Orthorhombic Mg2YAu from first principles

The starting structure is a calculated one from the Alexandria database (agm002220061).

We optimised the atoms and lattice with plane-wave r2SCAN in our DFT code, keeping the symmetry. We then ran the hybrid HSE06 (our DFT code) on the result. For comparison we relaxed it with PBEsol (our DFT code) and the machine-learned potential PET-OMAD-S.

Computing times, on virtual CPUs of a shared AMD EPYC server
Method | k-points | One run
r2SCAN (our DFT code) | 9×9×5 | 83 s on 1 CPU
r2SCAN (VASP) | 9×9×5 | not given
PBEsol (our DFT code) | 9×9×5 | 50 s on 1 CPU
r2SCAN+SOC (our DFT code) | 9×9×5 | 1.9 min on 2 CPUs
HSE06 (our DFT code) | 9×9×5 | 58 s on 12 CPUs
PET-OMAD-S | n/a | under 1 s on 1 CPU
One run is the wall time to compute the 8-atom cell from scratch, at fixed geometry with those k-points, plus any analysis of its bands, orbitals and charges, which differs between methods.

HSE06 tends to make a metal's bands too wide and its moments too large, so a GGA is often nearer to measurement. The density of states is a broadened average over interpolated bands, and can be 20% or more from the value at the Fermi level itself.

The crystal is orthorhombic (Cmcm). Its primitive cell in extended XYZ format, in Å:
8
Lattice="2.178 -5.1732 0 2.178 5.1732 0 0 0 8.0761" pbc="T T T"
Mg 2.178 -1.527 0.441
Mg 2.178 1.527 7.635
Mg 2.178 1.527 4.479
Mg 2.178 -1.527 3.597
Y 2.178 -4.571 2.019
Y 2.178 4.571 6.057
Au 2.178 2.766 2.019
Au 2.178 -2.766 6.057

Property | r2SCAN | HSE06 | PBEsol | PET-OMAD-S
Formation energy (eV/atom) | −0.555 | n/a | −0.517 | −0.524
Volume per atom (Å³) | 22.75 | n/a | 22.27 | 22.29
Bulk modulus (GPa) | n/a | n/a | 65 | 60
Density of states at E_F (states/eV per atom) | 0.58 | 0.51 | 0.61 | n/a
Shear modulus (GPa) | n/a | n/a | 24 | 23
Debye temperature from elasticity (K) | n/a | n/a | 231 | 226
Highest phonon at Γ (cm⁻¹) | n/a | n/a | 266 | 253

It has no band gap in r2SCAN. It has none in HSE06 either.

At 0 K, PBEsol finds no imaginary vibration at the zone centre.